Relaxed structures: C17H13F3O5S

Hydrostatic pressure was applied to C17H13F3O5S. The atoms and the lattice relaxed at each pressure.

C17H13F3O5S (P-1), at 2 GPa, relaxed in rVV10 (our DFT code):
{"group": "P-1", "cell": {"a": 7.73, "b": 9.041, "c": 10.904, "alpha": 72.68, "beta": 80.7, "gamma": 78.36}, "sites": [["C", "2i", 0.0639, 0.4546, 0.2834], ["C", "2i", 0.1044, 0.6923, 0.4708], ["C", "2i", 0.1067, 0.7417, 0.5783], ["C", "2i", 0.1569, 0.1486, 0.9803], ["C", "2i", 0.1734, 0.7758, 0.3469], ["C", "2i", 0.1857, 0.8776, 0.5665], ["C", "2i", 0.2, 0.9345, 0.6705], ["C", "2i", 0.2417, 0.91, 0.3299], ["C", "2i", 0.2449, 0.1511, 0.7593], ["C", "2i", 0.2494, 0.965, 0.4383], ["C", "2i", 0.2549, 0.078, 0.6567], ["C", "2i", 0.3175, 0.2854, 0.7375], ["C", "2i", 0.3187, 0.1013, 0.4239], ["C", "2i", 0.3214, 0.1609, 0.5281], ["C", "2i", 0.3883, 0.3026, 0.5095], ["C", "2i", 0.3897, 0.3606, 0.6119], ["C", "2i", 0.3956, 0.7582, 0.9636], ["F", "2i", 0.2836, 0.8068, 0.0571], ["F", "2i", 0.4777, 0.8779, 0.8874], ["F", "2i", 0.4795, 0.3593, 0.981], ["H", "2i", 0.0267, 0.444, 0.6949], ["H", "2i", 0.0432, 0.5912, 0.4806], ["H", "2i", 0.0804, 0.0789, 0.0621], ["H", "2i", 0.0954, 0.2727, 0.9592], ["H", "2i", 0.1157, 0.4845, 0.1811], ["H", "2i", 0.167, 0.7333, 0.2647], ["H", "2i", 0.1731, 0.4185, 0.3443], ["H", "2i", 0.291, 0.9764, 0.2343], ["H", "2i", 0.2937, 0.1364, 0.0014], ["H", "2i", 0.312, 0.3398, 0.8146], ["H", "2i", 0.371, 0.1644, 0.3279], ["H", "2i", 0.4402, 0.361, 0.4123], ["H", "2i", 0.4412, 0.468, 0.5985], ["O", "2i", 0.0305, 0.6735, 0.6988], ["O", "2i", 0.1504, 0.8441, 0.7987], ["O", "2i", 0.1543, 0.0848, 0.8744], ["O", "2i", 0.1626, 0.5828, 0.9551], ["O", "2i", 0.411, 0.63, 0.7723], ["S", "2i", 0.2745, 0.6839, 0.8638]]}

C17H13F3O5S (P-1), at 2 GPa, relaxed in r2SCAN+D3(BJ) (VASP):
{"group": "P-1", "cell": {"a": 7.649, "b": 8.997, "c": 10.841, "alpha": 72.67, "beta": 81.08, "gamma": 78.25}, "sites": [["C", "2i", 0.0614, 0.4539, 0.2853], ["C", "2i", 0.105, 0.6926, 0.4699], ["C", "2i", 0.1082, 0.7419, 0.5772], ["C", "2i", 0.1574, 0.1465, 0.9791], ["C", "2i", 0.1738, 0.776, 0.346], ["C", "2i", 0.1868, 0.8778, 0.5655], ["C", "2i", 0.2007, 0.935, 0.6693], ["C", "2i", 0.2419, 0.9102, 0.329], ["C", "2i", 0.2457, 0.1505, 0.7587], ["C", "2i", 0.2498, 0.9654, 0.4373], ["C", "2i", 0.2556, 0.078, 0.6559], ["C", "2i", 0.3183, 0.2845, 0.7376], ["C", "2i", 0.319, 0.1017, 0.4232], ["C", "2i", 0.3218, 0.161, 0.5275], ["C", "2i", 0.3889, 0.3024, 0.5096], ["C", "2i", 0.3906, 0.3598, 0.6122], ["C", "2i", 0.3944, 0.757, 0.9607], ["F", "2i", 0.284, 0.8051, 0.0548], ["F", "2i", 0.4755, 0.8769, 0.8849], ["F", "2i", 0.4783, 0.3601, 0.9849], ["H", "2i", 0.0306, 0.4447, 0.694], ["H", "2i", 0.0431, 0.5919, 0.4798], ["H", "2i", 0.0811, 0.0767, 0.0605], ["H", "2i", 0.0958, 0.2708, 0.9582], ["H", "2i", 0.1141, 0.483, 0.1834], ["H", "2i", 0.1674, 0.7335, 0.2638], ["H", "2i", 0.1705, 0.4185, 0.3474], ["H", "2i", 0.2915, 0.9762, 0.2337], ["H", "2i", 0.2953, 0.1334, 0.0004], ["H", "2i", 0.3124, 0.3387, 0.815], ["H", "2i", 0.3711, 0.1651, 0.3275], ["H", "2i", 0.4412, 0.3602, 0.4127], ["H", "2i", 0.4426, 0.4668, 0.5991], ["O", "2i", 0.0325, 0.6739, 0.6972], ["O", "2i", 0.1527, 0.8439, 0.7973], ["O", "2i", 0.1551, 0.0839, 0.8729], ["O", "2i", 0.1609, 0.5861, 0.9518], ["O", "2i", 0.4067, 0.63, 0.7725], ["S", "2i", 0.2724, 0.6851, 0.8622]]}
